Crystal record: Pb4SSe2Te (Cccm)

This crystal was built from Pb4SSe2Te (I-4m2; itself made from PbSe by substitution) by rearranging the Se and Te atoms into a pattern of space group Cccm.

Structure relaxed by r2SCAN in the program VASP. Also run on that structure: the hybrid HSE06 (VASP). Relaxed separately: PBEsol (GPAW).

Computing times, on virtual CPUs of a shared Intel Xeon server
Method | k-points | One run
r2SCAN (VASP) | 4×4×3 | not given
PBEsol (GPAW) | 4×4×3 | 3.3 min on 6 CPUs
mBJ (VASP) | 4×4×3 | not given
mTASK (VASP) | 4×4×3 | not given
HSE06 (VASP) | 2×2×2 | not given
MN12-SX (VASP) | 2×2×2 | not given
One run is the wall time to compute the 16-atom cell from scratch, at fixed geometry with those k-points, plus any analysis of its bands, orbitals and charges, which differs between methods.

A machine-learned potential finds that this structure, once disturbed, distorts and gains at least 6 meV per atom. Spin-orbit coupling is left out of the properties listed below, though the crystal holds Pb and Te. The formation energy's elemental references include the S8 molecule. Optical values are for the mean permittivity over polarisations, from direct transitions, broadened by 0.1 eV or more, and lack excitons, local fields and phonons. They have a k-mesh of their own (6×6×4), which can leave them a few per cent off. For HSE06 they come from the transitions of r2SCAN, all moved by the difference between the direct gaps, which can jump by a few tenths of an eV where that gap changes its k-point or its bands. The onset of absorption is not the band gap. In tests on known crystals, it was typically 23% too low in PBEsol and 8% too low in r2SCAN, but 9% too high with the hybrid HSE06.

data_Pb4SSe2Te
_symmetry_space_group_name_H-M 'Cccm'
_symmetry_Int_Tables_number 66
_cell_length_a 8.804
_cell_length_b 12.452
_cell_length_c 8.81
_cell_angle_alpha 90
_cell_angle_beta 90
_cell_angle_gamma 90
loop_
_atom_site_label
_atom_site_fract_x
_atom_site_fract_y
_atom_site_fract_z
S1 0.25 0.75 0
Se1 0 0 0.25
Te1 0 0.5 0.25
Se2 0.25 0.25 0
Pb1 0 0.245 0.25
Pb2 0.2607 0.5079 0

At 0 K, the machine-learned potential PET-MAD-S 1.6 finds it unstable, with imaginary vibration at the zone centre (down to 73i cm⁻¹).

Band gap (eV): r2SCAN gives 0.49, HSE06 gives 0.64, PBEsol gives 0.00
Formation energy (eV/atom): r2SCAN gives −0.608, PBEsol gives −0.468
Volume per atom (Å³): r2SCAN gives 30.18, PBEsol gives 28.85
Onset of strong absorption (10 per μm), in eV: r2SCAN gives 1.69, HSE06 gives 1.82

In r2SCAN the valence edge is mainly Pb s, Se p and Te p; the conduction edge is mainly Pb p. mTASK in the program VASP disagrees on the band gap, giving 1.29 eV. The hybrid MN12-SX in the program VASP disagrees on the band gap, giving 0.94 eV.